Computed properties of TiSn2PtS8 (P2/m)

The starting structure is that of SnS2 (P-3m1), with 1/4 of the Sn replaced by Ti and 1/4 of the Sn replaced by Pt in one ordered arrangement.

How was it computed?
Structure relaxed by PBE+D3(BJ) in the program GPAW.

Computing times, on virtual CPUs of a shared server
Method | k-points | One run
PBE+D3(BJ) (GPAW) | 5×9×3 | 3 min on 6 CPUs
One run is the wall time to compute the 12-atom cell from scratch, at fixed geometry with those k-points, plus any analysis of its bands, orbitals and charges, which differs between methods.

The density of states is a broadened average over interpolated bands, and can be 20% or more from the value at the Fermi level itself. The formation energy's elemental references include the S8 molecule.

Where are the atoms?
The crystal is monoclinic, P2/m (No. 10), with a = 6.266 Å, b = 3.573 Å, c = 10.826 Å, β = 90.2°. Its sites are S 2n (0.852, 1/2, 0.1205), 2n (0.151, 1/2, 0.3725), 2m (0.312, 0, 0.1295), 2m (0.320, 0, 0.6338); Ti 1c (0, 0, 1/2); Sn 1e (1/2, 1/2, 0), 1h (1/2, 1/2, 1/2); Pt 1a (0, 0, 0).

What does the calculation predict?
Method | Formation energy (eV/atom) | Volume per atom (Å³) | Density of states within 0.4 eV of E_F (states/eV per atom)
PBE+D3(BJ) | −0.715 | 20.20 | 0.17

It has no band gap in PBE+D3(BJ), and the states at the Fermi level are mainly S p and Ti d.